InGaAl2Sb3As (Pm)

InGaAl2Sb3As was derived from InGaAl2Sb4 (Pm; itself made from GaSb by substitution) by replacing 25% of the Sb by As in an ordered pattern.

Method
We optimised the atoms and lattice with plane-wave PBEsol in VASP, keeping the symmetry. For comparison we relaxed it with the machine-learned potential PET-OMat-S.

Computing times, on virtual CPUs of a shared server
Method | k-points | One run
PBEsol (VASP) | 3×5×3 | 2.1 min on 1 CPU
PET-OMat-S | n/a | under 1 s on 1 CPU
One run is the wall time to compute the 8-atom cell from scratch, at fixed geometry with those k-points, plus any analysis of its bands, orbitals and charges, which differs between methods.

The hardness isn't simulated, but is estimated as 0.151 times the shear modulus, by Teter's empirical rule. In tests on known covalent crystals, that was typically within 20% of the measured hardness, and at times 50% off. It leaves out the hardening of real samples by alloying, dopants and other defects.

Structure
The crystal is monoclinic (Pm). Its primitive cell in extended XYZ format, in Å:
8
Lattice="7.5048 0 0.0085 0 4.3538 0 -2.4936 0 7.0504" pbc="T T T"
Al -1.241 2.177 3.641
Al 2.498 0 3.51
Ga 1.179 2.177 7.015
In -2.41 0 6.983
As -1.148 2.177 6.125
Sb -0.017 0 2.731
Sb 2.422 0 6.148
Sb 3.764 2.177 2.644

Stability
At 0 K, PBEsol finds no imaginary vibration at the zone centre. Its PBEsol energy of mixing from InGaAl2Sb4 and InGaAl2As4 in the Pm structure is +12 meV/atom.

Properties
Property | PBEsol | PET-OMat-S
Band gap (eV) | 0.14 | n/a
Formation energy (eV/atom) | −0.131 | −0.175
Volume per atom (Å³) | 28.81 | 29.99
Bulk modulus (GPa) | 52 | 48
Vickers hardness estimate (GPa) | 4.0 | 4.0
Shear modulus (GPa) | 27 | 27

The PBEsol gap is so narrow that the bands may be crossed or inverted.